Crystal record: CaMg2Te3 (Immm)

This crystal was derived from CaMg2S3 (Immm) by replacing S by Te.

How was it computed?
Structure relaxed by PBEsol in the program Quantum ESPRESSO. Also run on that structure: the hybrid HSE06 (VASP). Relaxed separately: the machine-learned potential MACE-MPA-0 and r2SCAN (VASP).

Computing times, on virtual CPUs of a shared Intel Xeon server
Method | k-points | One run
PBEsol (Quantum ESPRESSO) | 6×6×6 | 3.2 min on 4 CPUs
r2SCAN (VASP) | 6×6×6 | not given
TASK (GPAW) | 6×6×6 | not given
HSEsol (VASP) | 4×4×4 | not given
HSE06 (VASP) | 4×4×4 | not given
MACE-MPA-0 | n/a | under 1 s on 1 CPU
One run is the wall time to compute the 6-atom cell from scratch, at fixed geometry with those k-points, plus any analysis of its bands, orbitals and charges, which differs between methods.

Spin-orbit coupling is left out of the properties listed below, though the crystal holds Te.

Where are the atoms?
data_CaMg2Te3
_symmetry_space_group_name_H-M 'Immm'
_symmetry_Int_Tables_number 71
_cell_length_a 4.255
_cell_length_b 6.086
_cell_length_c 12.79
_cell_angle_alpha 90
_cell_angle_beta 90
_cell_angle_gamma 90
loop_
_atom_site_label
_atom_site_fract_x
_atom_site_fract_y
_atom_site_fract_z
Mg1 0 0 0.3345
Te1 0 0.5 0
Te2 0.5 0 0.1778
Ca1 0 0 0

Ca has 6 Te at 3.04 to 3.11 Å; Mg has 6 Te at 2.92 to 3.05 Å.

What does the calculation predict?
Property | PBEsol | HSE06 | MACE-MPA-0 | r2SCAN
Band gap (eV) | 1.01 | 1.66 | n/a | 1.50
Formation energy (eV/atom) | −1.089 | n/a | −1.091 | −1.271
Volume per atom (Å³) | 27.60 | n/a | 28.78 | 28.45
Bulk modulus (GPa) | 46 | n/a | 41 | n/a
Harmonic-mean electron mass (m_e) | 0.348 | n/a | n/a | 0.368
Harmonic-mean hole mass (m_e) | 0.31 | n/a | n/a | 0.37
Shear modulus (GPa) | 28 | n/a | 24 | n/a
Debye temperature from elasticity (K) | 266 | n/a | 249 | n/a
Highest TO phonon at Γ (cm⁻¹) | 209 | n/a | 186 | n/a

In PBEsol the gap is indirect; the valence edge is mainly Te p. TASK in the program GPAW disagrees on the band gap, giving 2.85 eV.

What is known of its stability?
At 0 K, PBEsol finds no imaginary vibration at the zone centre.